Relaxed structures: NpP

In NpP, one Np atom in 16 was replaced by Nb, Hf or Ta. All runs used one cell of 32 atoms, in which the atoms and the lattice relaxed.

Nb substituting for Np in NpP (Fm-3m), 1 in 16, spin-polarized, relaxed in PBEsol:
{"group": "Im-3m", "cell": {"a": 10.96}, "sites": [["Nb", "2a", 0, 0, 0], ["Np", "6b", 0, 0, 0.5], ["Np", "24h", 0, 0.248, 0.248], ["P", "8c", 0.25, 0.25, 0.25], ["P", "12d", 0, 0.25, 0.5], ["P", "12e", 0, 0, 0.2411]]}

Nb substituting for Np in NpP (Fm-3m), 1 in 16, spin-polarized, relaxed in LDA:
{"group": "Im-3m", "cell": {"a": 10.87}, "sites": [["Nb", "2a", 0, 0, 0], ["Np", "6b", 0, 0, 0.5], ["Np", "24h", 0, 0.2482, 0.2482], ["P", "8c", 0.25, 0.25, 0.25], ["P", "12d", 0, 0.25, 0.5], ["P", "12e", 0, 0, 0.2416]]}

Hf substituting for Np in NpP (Fm-3m), 1 in 16, spin-polarized, relaxed in PBEsol:
{"group": "Im-3m", "cell": {"a": 10.988}, "sites": [["Hf", "2a", 0, 0, 0], ["Np", "6b", 0, 0, 0.5], ["Np", "24h", 0, 0.2488, 0.2488], ["P", "8c", 0.25, 0.25, 0.25], ["P", "12d", 0, 0.25, 0.5], ["P", "12e", 0, 0, 0.2444]]}

Hf substituting for Np in NpP (Fm-3m), 1 in 16, spin-polarized, relaxed in LDA:
{"group": "Im-3m", "cell": {"a": 10.894}, "sites": [["Hf", "2a", 0, 0, 0], ["Np", "6b", 0, 0, 0.5], ["Np", "24h", 0, 0.2489, 0.2489], ["P", "8c", 0.25, 0.25, 0.25], ["P", "12d", 0, 0.25, 0.5], ["P", "12e", 0, 0, 0.2446]]}

Ta substituting for Np in NpP (Fm-3m), 1 in 16, spin-polarized, relaxed in PBEsol:
{"group": "Im-3m", "cell": {"a": 10.954}, "sites": [["Np", "6b", 0, 0, 0.5], ["Np", "24h", 0, 0.2481, 0.2481], ["P", "8c", 0.25, 0.25, 0.25], ["P", "12d", 0, 0.25, 0.5], ["P", "12e", 0, 0, 0.2398], ["Ta", "2a", 0, 0, 0]]}

Ta substituting for Np in NpP (Fm-3m), 1 in 16, spin-polarized, relaxed in LDA:
{"group": "Im-3m", "cell": {"a": 10.864}, "sites": [["Np", "6b", 0, 0, 0.5], ["Np", "24h", 0, 0.2483, 0.2483], ["P", "8c", 0.25, 0.25, 0.25], ["P", "12d", 0, 0.25, 0.5], ["P", "12e", 0, 0, 0.2403], ["Ta", "2a", 0, 0, 0]]}
